Computed properties of Ag2AuI3 (P-3m1)

Ag2AuI3 was built from Ag2AuBr3 (P-3m1; itself made from AgBr by substitution) by replacing Br by I.

How was it computed?
Structure relaxed by PBEsol in our DFT code. Also run on that structure: r2SCAN+D3(BJ)-ATM (our DFT code). Relaxed separately: the machine-learned potential PET-OMat-S.

Computing times, on virtual CPUs of a shared Intel Xeon (Granite Rapids) server
Method | k-points | One run
PBEsol (our DFT code) | 9×9×4 | 51 s on 1 CPU
r2SCAN+D3(BJ)-ATM (our DFT code) | 9×9×4 | 2.4 min on 1 CPU
PET-OMat-S | n/a | under 1 s on 1 CPU
One run is the wall time to compute the 6-atom cell from scratch, at fixed geometry with those k-points, plus any analysis of its bands, orbitals and charges, which differs between methods.

A machine-learned potential finds that this structure, once disturbed, distorts and gains at least 101 meV per atom. The density of states is a broadened average over interpolated bands, and can be 20% or more from the value at the Fermi level itself. The orbitals' densities at the program's own Fermi level add up to more than the PBEsol density of states. Two such values in three are over 10% too low, and some by half. The formation energy's elemental references include the I2 molecule.

What does the calculation predict?
Method | Formation energy (eV/atom) | Volume per atom (Å³) | Density of states at E_F (states/eV per atom)
PBEsol | −0.171 | 26.42 | 0.23
PET-OMat-S | −0.157 | 28.54 | n/a
r2SCAN+D3(BJ)-ATM | n/a | n/a | 0.09

It has no band gap in PBEsol. Local-orbital PBEsol in the program SIESTA has no result, as it relaxes the parent to another structure.

What is known of its stability?
At 0 K, PET-OMat-S finds it unstable, with imaginary vibration at the zone centre (down to 39i cm⁻¹).

Where are the atoms?
data_Ag2AuI3
_symmetry_space_group_name_H-M 'P-3m1'
_symmetry_Int_Tables_number 164
_cell_length_a 4.214
_cell_length_b 4.214
_cell_length_c 10.31
_cell_angle_alpha 90
_cell_angle_beta 90
_cell_angle_gamma 120
loop_
_atom_site_label
_atom_site_fract_x
_atom_site_fract_y
_atom_site_fract_z
I1 0 0 0.5
I2 0.6667 0.3333 0.1646
Ag1 0.3333 0.6667 0.331
Au1 0 0 0